Crystal record: Sc4PtIr3 (I4/mmm)

This crystal was built from Sc4RuIr3 (I4/mmm) by replacing Ru by Pt.

r2SCAN: meta-GGA DFT (our DFT code), gave the structure
PBEsol: plane-wave DFT (our DFT code), relaxed for itself

Computing times, on virtual CPUs of a shared AMD EPYC server
Method | k-points | One run
r2SCAN (our DFT code) | 9×9×9 | 51 s on 1 CPU
PBEsol (our DFT code) | 9×9×9 | 46 s on 1 CPU
r2SCAN+rVV10 (VASP) | 9×9×9 | not given
HLE17 (VASP) | 9×9×9 | not given
HSE06 (our DFT code) | 7×7×7 | 59 s on 8 CPUs
One run is the wall time to compute the 8-atom cell from scratch, at fixed geometry with those k-points, plus any analysis of its bands, orbitals and charges, which differs between methods.

The resistivity is only the part that phonons cause in a perfect, ordered crystal, by the Boltzmann equation with harmonic phonons and no thermal expansion. In tests, half of 74 compounds measured 1.1 to 2 times r2SCAN's value, or 1.2 to 2.1 times PBEsol's, in part from their defects. A quarter measured more, carbides often several times as much, and a few about a third less than was computed. Spin-orbit coupling is left out, and can matter with Ir or Pt: in tests with Ta, W, Re, Ir and Pt, leaving it out put the resistivity 4 to 36% low. The mean over directions is the inverse of the mean conductivity, and is near a polycrystal's value.

The crystal is tetragonal (I4/mmm). Its primitive cell in fractional coordinates:
a, b, c = 4.485, 4.485, 7.412 Å; α, β, γ = 107.61°, 107.61°, 90°
Sc 0.8737 0.3737 0.7475
Sc 0.1263 0.6263 0.2525
Sc 0.3737 0.8737 0.7475
Sc 0.6263 0.1263 0.2525
Pt 0 0 0
Ir 0.5 0.5 0
Ir 0.7492 0.7492 0.4985
Ir 0.2508 0.2508 0.5015

At 0 K, r2SCAN finds no imaginary vibration in a supercell of 216 atoms.

Formation energy (eV/atom): r2SCAN gives −1.171, PBEsol gives −1.045
Volume per atom (Å³): r2SCAN gives 16.85, PBEsol gives 16.49
Resistivity from phonons at 300 K (mean over directions), in μΩ cm: r2SCAN gives 6.98, PBEsol gives 7.14
Bulk modulus (GPa): PBEsol gives 174

It has no band gap in r2SCAN, and the states at the Fermi level are mainly Sc d and Ir d. It has none in HSE06 either.